Relaxed structures: HfIr3B4

One point defect at a time was put into HfIr3B4: Ir-on-Hf antisite; B-on-Ir antisite; Hf-on-Ir antisite. The perfect cell has 32 atoms. Its lattice was held, and the atoms relaxed.

HfIr3B4 (P63/m), relaxed in r2SCAN:
{"group": "P6_3/m", "cell": {"a": 7.581, "c": 3.507}, "sites": [["B", "2b", 0, 0, 0], ["B", "6h", 0.0507, 0.4483, 0.25], ["Hf", "2d", "1/3", "2/3", 0.75], ["Ir", "6h", 0.0763, 0.7436, 0.25]]}

HfIr3B4 (P63/m), relaxed in PBEsol:
{"group": "P6_3/m", "cell": {"a": 7.522, "c": 3.51}, "sites": [["B", "2b", 0, 0, 0], ["B", "6h", 0.0503, 0.4483, 0.25], ["Hf", "2d", "1/3", "2/3", 0.75], ["Ir", "6h", 0.0741, 0.7442, 0.25]]}

HfIr3B4 (P63/m), relaxed in r2SCAN+D3(BJ):
{"group": "P6_3/m", "cell": {"a": 7.549, "c": 3.498}, "sites": [["B", "2b", 0, 0, 0], ["B", "6h", 0.0505, 0.4485, 0.25], ["Hf", "2d", "1/3", "2/3", 0.75], ["Ir", "6h", 0.076, 0.7441, 0.25]]}

A neutral Ir-on-Hf antisite in HfIr3B4 (P63/m), 32-atom cell, relaxed in r2SCAN:
{"group": "P-6", "cell": {"a": 7.581, "c": 7.014}, "sites": [["B", "2g", 0, 0, 0.1232], ["B", "2g", 0, 0, 0.3748], ["B", "3j", 0.0515, 0.4504, 0], ["B", "3k", 0.024, 0.4491, 0.5], ["B", "6l", 0.4537, 0.3986, 0.261], ["Hf", "1e", "2/3", "1/3", 0], ["Hf", "2h", "1/3", "2/3", 0.2557], ["Ir", "1f", "2/3", "1/3", 0.5], ["Ir", "3j", 0.0784, 0.7447, 0], ["Ir", "3k", 0.0913, 0.7617, 0.5], ["Ir", "6l", 0.3291, 0.0768, 0.2464]]}

A neutral Ir-on-Hf antisite in HfIr3B4 (P63/m), 32-atom cell, relaxed in PBEsol:
{"group": "P-6", "cell": {"a": 7.522, "c": 7.021}, "sites": [["B", "2g", 0, 0, 0.1231], ["B", "2g", 0, 0, 0.3746], ["B", "3j", 0.0507, 0.4502, 0], ["B", "3k", 0.0231, 0.4482, 0.5], ["B", "6l", 0.4532, 0.3993, 0.2596], ["Hf", "1e", "2/3", "1/3", 0], ["Hf", "2h", "1/3", "2/3", 0.2556], ["Ir", "1f", "2/3", "1/3", 0.5], ["Ir", "3j", 0.0764, 0.7454, 0], ["Ir", "3k", 0.0891, 0.7622, 0.5], ["Ir", "6l", 0.3267, 0.0752, 0.2464]]}

A neutral Ir-on-Hf antisite in HfIr3B4 (P63/m), 32-atom cell, relaxed in r2SCAN+D3(BJ):
{"group": "P-6", "cell": {"a": 7.549, "c": 6.995}, "sites": [["B", "2g", 0, 0, 0.1232], ["B", "2g", 0, 0, 0.3747], ["B", "3j", 0.0512, 0.4507, 0], ["B", "3k", 0.0238, 0.4491, 0.5], ["B", "6l", 0.4538, 0.399, 0.2607], ["Hf", "1e", "2/3", "1/3", 0], ["Hf", "2h", "1/3", "2/3", 0.2557], ["Ir", "1f", "2/3", "1/3", 0.5], ["Ir", "3j", 0.0782, 0.7453, 0], ["Ir", "3k", 0.0909, 0.7621, 0.5], ["Ir", "6l", 0.3283, 0.0766, 0.2464]]}

A neutral B-on-Ir antisite in HfIr3B4 (P63/m), 32-atom cell, relaxed in r2SCAN:
32
Lattice="0 0 -7.0135 3.7905 -6.5653 0 -3.7905 -6.5653 0" pbc="T T T"
Hf -0.039 -8.668 -6.137
B 0.571 -6.223 -6.137
Ir -1.601 -6.091 -6.137
Ir 2.188 -4.842 -6.137
B -1.875 -3.915 -6.137
B 1.284 -2.939 -6.137
Ir -0.676 -2.139 -6.137
B -3.711 -6.585 -5.222
Ir 0.657 -10.912 -4.458
B -1.342 -10.17 -4.375
B 1.887 -9.176 -4.419
Ir -2.266 -8.237 -4.383
Ir 1.569 -7.054 -4.379
Hf -0.051 -4.449 -4.324
B -0.667 -6.817 -4.117
B 3.654 -6.618 -3.498
Hf 0.039 -8.831 -2.63
B 0.619 -6.234 -2.63
B -1.022 -5.805 -2.63
Ir 2.356 -4.899 -2.63
B -1.908 -4.278 -2.63
B 1.318 -2.967 -2.63
Ir -0.716 -2.223 -2.63
B 3.654 -6.618 -1.762
B -0.667 -6.817 -1.143
B -1.342 -10.17 -0.885
Ir -2.266 -8.237 -0.877
Ir 1.569 -7.054 -0.881
Hf -0.051 -4.449 -0.936
Ir 0.657 -10.912 -0.802
B 1.887 -9.176 -0.841
B -3.711 -6.585 -0.038

A neutral B-on-Ir antisite in HfIr3B4 (P63/m), 32-atom cell, relaxed in PBEsol:
32
Lattice="0 0 -7.0209 3.761 -6.5142 0 -3.761 -6.5142 0" pbc="T T T"
Hf -0.031 -8.621 -6.143
B 0.563 -6.185 -6.143
Ir -1.592 -6.054 -6.143
Ir 2.199 -4.827 -6.143
B -1.867 -3.891 -6.143
B 1.285 -2.922 -6.143
Ir -0.678 -2.115 -6.143
B -3.703 -6.529 -5.233
Ir 0.659 -10.857 -4.451
B -1.331 -10.097 -4.382
B 1.873 -9.112 -4.418
Ir -2.263 -8.171 -4.39
Ir 1.564 -6.993 -4.387
Hf -0.041 -4.408 -4.331
B -0.661 -6.758 -4.115
B 3.649 -6.558 -3.503
Hf 0.034 -8.756 -2.633
B 0.585 -6.205 -2.633
B -1.053 -5.738 -2.633
Ir 2.338 -4.869 -2.633
B -1.877 -4.18 -2.633
B 1.312 -2.94 -2.633
Ir -0.709 -2.183 -2.633
B 3.649 -6.558 -1.763
B -0.661 -6.758 -1.151
B -1.331 -10.097 -0.884
Ir -2.263 -8.171 -0.875
Ir 1.564 -6.993 -0.879
Hf -0.041 -4.408 -0.934
Ir 0.659 -10.857 -0.815
B 1.873 -9.112 -0.848
B -3.703 -6.529 -0.033

A neutral B-on-Ir antisite in HfIr3B4 (P63/m), 32-atom cell, relaxed in r2SCAN+D3(BJ):
32
Lattice="0 0 -6.9952 3.7743 -6.5373 0 -3.7743 -6.5373 0" pbc="T T T"
Hf -0.037 -8.635 -6.121
B 0.566 -6.2 -6.121
Ir -1.595 -6.066 -6.121
Ir 2.185 -4.83 -6.121
B -1.867 -3.897 -6.121
B 1.283 -2.93 -6.121
Ir -0.673 -2.126 -6.121
B -3.704 -6.554 -5.209
Ir 0.654 -10.874 -4.444
B -1.338 -10.126 -4.364
B 1.879 -9.141 -4.406
Ir -2.26 -8.199 -4.372
Ir 1.565 -7.024 -4.368
Hf -0.048 -4.428 -4.313
B -0.663 -6.786 -4.103
B 3.65 -6.586 -3.488
Hf 0.037 -8.792 -2.623
B 0.607 -6.212 -2.623
B -1.027 -5.776 -2.623
Ir 2.346 -4.882 -2.623
B -1.899 -4.249 -2.623
B 1.315 -2.954 -2.623
Ir -0.711 -2.209 -2.623
B 3.65 -6.586 -1.758
B -0.663 -6.786 -1.143
B -1.338 -10.126 -0.882
Ir -2.26 -8.199 -0.874
Ir 1.565 -7.024 -0.878
Hf -0.048 -4.428 -0.934
Ir 0.654 -10.874 -0.802
B 1.879 -9.141 -0.84
B -3.704 -6.554 -0.037

A neutral Hf-on-Ir antisite in HfIr3B4 (P63/m), 32-atom cell, relaxed in r2SCAN:
32
Lattice="0 0 -7.0135 3.7905 -6.5653 0 -3.7905 -6.5653 0" pbc="T T T"
Hf 0.002 -8.702 -6.137
B 0.614 -6.245 -6.137
Ir -1.531 -6.052 -6.137
Ir 2.295 -4.934 -6.137
B -1.887 -3.932 -6.137
B 1.322 -3.056 -6.137
Ir -0.634 -2.222 -6.137
B -3.677 -6.532 -5.258
Ir 0.672 -10.895 -4.413
B -1.328 -10.19 -4.403
B 1.92 -9.179 -4.396
Ir -2.216 -8.274 -4.437
Ir 1.648 -7.081 -4.399
B -0.473 -6.898 -4.279
Hf -0.002 -4.398 -4.324
B 3.54 -6.566 -3.545
Hf 0.033 -8.763 -2.63
B 0.416 -6.295 -2.63
Hf -1.917 -6.155 -2.63
Ir 2.221 -4.879 -2.63
B -1.818 -3.851 -2.63
B 1.341 -2.889 -2.63
Ir -0.624 -2.085 -2.63
B 3.54 -6.566 -1.715
B -0.473 -6.898 -0.981
B -1.328 -10.19 -0.857
B 1.92 -9.179 -0.864
Ir 1.648 -7.081 -0.861
Hf -0.002 -4.398 -0.936
Ir 0.672 -10.895 -0.847
Ir -2.216 -8.274 -0.823
B -3.677 -6.532 -0.002

A neutral Hf-on-Ir antisite in HfIr3B4 (P63/m), 32-atom cell, relaxed in PBEsol:
32
Lattice="0 0 -7.0209 3.761 -6.5142 0 -3.761 -6.5142 0" pbc="T T T"
B -3.657 -6.491 -7.02
Hf 0.002 -8.643 -6.143
B 0.604 -6.2 -6.143
Ir -1.53 -6.019 -6.143
Ir 2.291 -4.899 -6.143
B -1.873 -3.901 -6.143
B 1.316 -3.026 -6.143
Ir -0.636 -2.182 -6.143
B -3.657 -6.491 -5.267
Ir 0.668 -10.833 -4.416
B -1.325 -10.111 -4.407
B 1.906 -9.113 -4.399
Ir -2.219 -8.202 -4.441
Ir 1.642 -7.015 -4.408
B -0.471 -6.843 -4.291
Hf -0.003 -4.363 -4.33
B 3.527 -6.503 -3.549
Hf 0.035 -8.696 -2.633
B 0.426 -6.246 -2.633
Hf -1.891 -6.112 -2.633
Ir 2.222 -4.842 -2.633
B -1.814 -3.817 -2.633
B 1.336 -2.865 -2.633
Ir -0.622 -2.057 -2.633
B 3.527 -6.503 -1.716
B -0.471 -6.843 -0.974
B -1.325 -10.111 -0.859
B 1.906 -9.113 -0.867
Ir 1.642 -7.015 -0.858
Hf -0.003 -4.363 -0.935
Ir 0.668 -10.833 -0.85
Ir -2.219 -8.202 -0.824

A neutral Hf-on-Ir antisite in HfIr3B4 (P63/m), 32-atom cell, relaxed in r2SCAN+D3(BJ):
32
Lattice="0 0 -6.9952 3.7743 -6.5373 0 -3.7743 -6.5373 0" pbc="T T T"
Hf 0.001 -8.667 -6.121
B 0.607 -6.219 -6.121
Ir -1.53 -6.028 -6.121
Ir 2.288 -4.916 -6.121
B -1.879 -3.913 -6.121
B 1.319 -3.043 -6.121
Ir -0.631 -2.206 -6.121
B -3.665 -6.507 -5.245
Ir 0.667 -10.856 -4.401
B -1.327 -10.145 -4.391
B 1.911 -9.144 -4.384
Ir -2.212 -8.233 -4.425
Ir 1.644 -7.05 -4.389
B -0.47 -6.867 -4.268
Hf -0.003 -4.38 -4.313
B 3.531 -6.536 -3.536
Hf 0.034 -8.726 -2.623
B 0.417 -6.268 -2.623
Hf -1.904 -6.128 -2.623
Ir 2.216 -4.86 -2.623
B -1.811 -3.834 -2.623
B 1.338 -2.879 -2.623
Ir -0.619 -2.073 -2.623
B 3.531 -6.536 -1.711
B -0.47 -6.867 -0.978
B -1.327 -10.145 -0.855
B 1.911 -9.144 -0.863
Ir 1.644 -7.05 -0.857
Hf -0.003 -4.38 -0.933
Ir 0.667 -10.856 -0.846
Ir -2.212 -8.233 -0.821
B -3.665 -6.507 -0.001
